Orthorhombic BeZn2F6 from first principles

BeZn2F6 was derived from BeF2 (P6222) by replacing 66.7% of the Be by Zn in an ordered pattern.

Method
VASP relaxed the cell in r2SCAN, with PBE PAW potentials (Be, F, Zn), a 520 eV cutoff, Gaussian smearing of 0.02 eV. That geometry also served for the hybrid HSE06@PBE (GPAW). A copy was also relaxed with PBEsol (Quantum ESPRESSO) and the machine-learned potential SevenNet-l3i5+D3(BJ).

Computing times, on virtual CPUs of a shared server
Method | k-points | One run
r2SCAN (VASP) | 6×6×5 | not given
r2SCAN (GPAW) | 6×6×5 | 15 min on 6 CPUs
PBEsol (Quantum ESPRESSO) | 6×6×5 | not given
GLLB-SC (GPAW) | 6×6×5 | 4.9 min on 2 CPUs
HSE06@PBE (GPAW) | 4×4×3 | 8.6 min on 4 CPUs
SevenNet-l3i5+D3(BJ) | n/a | under 1 s on 1 CPU
One run is the wall time to compute the 9-atom cell from scratch, at fixed geometry with those k-points, plus any analysis of its bands, orbitals and charges, which differs between methods.

A machine-learned potential finds that this structure, once disturbed, distorts and gains at least 11 meV per atom.

Properties
Band gap (eV): r2SCAN gives 5.59, HSE06@PBE gives 7.43, PBEsol gives 5.00
Formation energy (eV/atom): r2SCAN gives −2.761, PBEsol gives −2.516, SevenNet-l3i5+D3(BJ) gives −2.530
Volume per atom (Å³): r2SCAN gives 18.52, PBEsol gives 18.51, SevenNet-l3i5+D3(BJ) gives 18.72
Harmonic-mean electron mass (m_e): r2SCAN gives 0.703, PBEsol gives 0.704

In r2SCAN the gap is direct; the valence edge is mainly F p and Zn d; the conduction edge is mainly Zn s and F s. GLLB-SC in the program GPAW disagrees on the band gap, giving 9.41 eV.

Stability
At 0 K, SevenNet-l3i5+D3(BJ) finds it unstable, with imaginary vibration at the zone centre (down to 72i cm⁻¹).

Structure
Orthorhombic, C222 (No. 21), with a = 5.800 Å, b = 9.324 Å, c = 6.165 Å
Zn 4k (1/4, 3/4, 0.177)
Be 2c (0, 1/2, 1/2)
F 8l (0.343, 0.095, 0.645), 4g (0, 0.191, 0)

Be has 4 F at 1.55 Å; Zn has 4 F at 1.90 Å.